Relaxed structures: SrLaIn

The outermost plane of La on both faces of a (10-10) film of SrLaIn was replaced by Ce, Nd or Gd. The film has 12 atoms in its cell. They relaxed, at the in-plane lattice that an earlier step gave it.

A (10-10) film of SrLaIn, about 10 Å thick, relaxed in PBEsol (our DFT code):
12
Lattice="5.6223 0 0 0 7.2208 0 0 0 21.1151" pbc="T T F"
La 0 1.805 6.486
In 0 5.416 6.72
Sr 2.811 3.659 8.049
Sr 2.811 7.172 8.049
In 0 1.805 9.68
La 0 5.416 9.832
La 2.811 1.805 11.283
In 2.811 5.416 11.435
Sr 0 0.048 13.066
Sr 0 3.562 13.066
In 2.811 1.805 14.395
La 2.811 5.416 14.629

A (10-10) film of SrLaIn, about 10 Å thick, relaxed in r2SCAN (VASP):
12
Lattice="5.6223 0 0 0 7.2208 0 0 0 21.1151" pbc="T T F"
La 0 1.805 6.369
In 0 5.416 6.672
Sr 2.811 3.658 7.974
Sr 2.811 7.173 7.974
In 0 1.805 9.627
La 0 5.416 9.818
La 2.811 1.805 11.298
In 2.811 5.416 11.488
Sr 0 0.048 13.141
Sr 0 3.563 13.141
In 2.811 1.805 14.443
La 2.811 5.416 14.746

A (10-10) film of SrLaIn, about 10 Å thick, with Nd for the outermost La, spin-polarized, relaxed in PBEsol (our DFT code):
12
Lattice="5.6223 0 0 0 7.2208 0 0 0 21.141" pbc="T T F"
Nd 0 1.805 6.398
In 0 5.416 6.735
Sr 2.811 3.655 8.084
Sr 2.811 7.176 8.084
In 0 1.805 9.665
La 0 5.416 9.849
La 2.811 1.805 11.292
In 2.811 5.416 11.476
Sr 0 0.045 13.057
Sr 0 3.566 13.057
In 2.811 1.805 14.406
Nd 2.811 5.416 14.743
